Relaxed structures: Bi2Pd

Biaxial strain was applied to Bi2Pd in the (001) plane. Positive strain is tensile. The atoms and the rest of the lattice relaxed, so that the only stress is the imposed one.

Bi2Pd (I4/mmm), relaxed in r2SCAN+rVV10 (our DFT code):
{"group": "I4/mmm", "cell": {"a": 3.371, "c": 12.977}, "sites": [["Bi", "4e", 0, 0, 0.365], ["Pd", "2a", 0, 0, 0]]}

Bi2Pd (I4/mmm), relaxed in LDA (SIESTA):
{"group": "I4/mmm", "cell": {"a": 3.346, "c": 12.803}, "sites": [["Bi", "4e", 0, 0, 0.3634], ["Pd", "2a", 0, 0, 0]]}

Bi2Pd (I4/mmm), -2.4% biaxial strain in the (001) plane, relaxed in PBE+D3(BJ) (our DFT code):
{"group": "I4/mmm", "cell": {"a": 3.293, "c": 13.069}, "sites": [["Bi", "4e", 0, 0, 0.3601], ["Pd", "2a", 0, 0, 0]]}

Bi2Pd (I4/mmm), -2.4% biaxial strain in the (001) plane, relaxed in LDA (SIESTA):
{"group": "I4/mmm", "cell": {"a": 3.266, "c": 13.212}, "sites": [["Bi", "4e", 0, 0, 0.363], ["Pd", "2a", 0, 0, 0]]}

Bi2Pd (I4/mmm), -1.2% biaxial strain in the (001) plane, relaxed in PBE+D3(BJ) (our DFT code):
{"group": "I4/mmm", "cell": {"a": 3.334, "c": 12.876}, "sites": [["Bi", "4e", 0, 0, 0.3606], ["Pd", "2a", 0, 0, 0]]}

Bi2Pd (I4/mmm), -1.2% biaxial strain in the (001) plane, relaxed in LDA (SIESTA):
{"group": "I4/mmm", "cell": {"a": 3.306, "c": 13.001}, "sites": [["Bi", "4e", 0, 0, 0.3632], ["Pd", "2a", 0, 0, 0]]}

Bi2Pd (I4/mmm), +1.2% biaxial strain in the (001) plane, relaxed in PBE+D3(BJ) (our DFT code):
{"group": "I4/mmm", "cell": {"a": 3.415, "c": 12.503}, "sites": [["Bi", "4e", 0, 0, 0.361], ["Pd", "2a", 0, 0, 0]]}

Bi2Pd (I4/mmm), +1.2% biaxial strain in the (001) plane, relaxed in LDA (SIESTA):
{"group": "I4/mmm", "cell": {"a": 3.386, "c": 12.614}, "sites": [["Bi", "4e", 0, 0, 0.3635], ["Pd", "2a", 0, 0, 0]]}

Bi2Pd (I4/mmm), +2.4% biaxial strain in the (001) plane, relaxed in PBE+D3(BJ) (our DFT code):
{"group": "I4/mmm", "cell": {"a": 3.455, "c": 12.334}, "sites": [["Bi", "4e", 0, 0, 0.3611], ["Pd", "2a", 0, 0, 0]]}

Bi2Pd (I4/mmm), +2.4% biaxial strain in the (001) plane, relaxed in r2SCAN+rVV10 (our DFT code):
{"group": "I4/mmm", "cell": {"a": 3.452, "c": 12.607}, "sites": [["Bi", "4e", 0, 0, 0.3653], ["Pd", "2a", 0, 0, 0]]}

Bi2Pd (I4/mmm), +2.4% biaxial strain in the (001) plane, relaxed in LDA (SIESTA):
{"group": "I4/mmm", "cell": {"a": 3.426, "c": 12.434}, "sites": [["Bi", "4e", 0, 0, 0.3635], ["Pd", "2a", 0, 0, 0]]}

Bi2Pd (I4/mmm), +2.4% biaxial strain in the (001) plane, other dimensions held, relaxed in PBE+D3(BJ) (our DFT code):
{"group": "I4/mmm", "cell": {"a": 3.455, "c": 12.677}, "sites": [["Bi", "4e", 0, 0, 0.3631], ["Pd", "2a", 0, 0, 0]]}

Bi2Pd (I4/mmm), +2.4% biaxial strain in the (001) plane, other dimensions held, relaxed in LDA (SIESTA):
{"group": "I4/mmm", "cell": {"a": 3.426, "c": 12.804}, "sites": [["Bi", "4e", 0, 0, 0.3659], ["Pd", "2a", 0, 0, 0]]}
